Computed properties of Ta2NbCN2 (Amm2)

The starting structure is that of TaN (P-62m), with 1/3 of the N replaced by C and 1/3 of the Ta replaced by Nb in one ordered arrangement.

We optimised the atoms and lattice with plane-wave LDA in VASP, keeping the symmetry. For comparison we relaxed it with the machine-learned potential PET-OMAD-S.

Computing times, on virtual CPUs of a shared server
Method | k-points | One run
LDA (VASP) | 13×9×9 | 2.5 min on 1 CPU
PET-OMAD-S | n/a | under 1 s on 1 CPU
One run is the wall time to compute the 6-atom cell from scratch, at fixed geometry with those k-points, plus any analysis of its bands, orbitals and charges, which differs between methods.

The density of states is a broadened average over interpolated bands, and can be 20% or more from the value at the Fermi level itself. The formation energy's elemental references include diamond-cubic C.

Property | Method and value
Formation energy (eV/atom) | LDA gives −1.151, PET-OMAD-S gives −0.986
Volume per atom (Å³) | LDA gives 11.31, PET-OMAD-S gives 11.47
Bulk modulus (GPa) | PET-OMAD-S gives 287
Density of states at E_F (states/eV per atom) | LDA gives 0.23

It has no band gap in LDA, and the states at the Fermi level are mainly Ta d and Nb d.

At 0 K, PET-OMAD-S finds no imaginary vibration in a supercell of 48 atoms.

The crystal is orthorhombic (Amm2). Its primitive cell in POSCAR format:
Ta2NbCN2
1.0
2.8894 0 0
0 4.555 2.5775
0 -4.555 2.5775
C N Nb Ta
1 2 1 2
Direct
0 0.6062 0.6062
0 0.391 0.9974
0 0.9974 0.391
0 0.007 0.007
0.5 0.333 0.6653
0.5 0.6653 0.333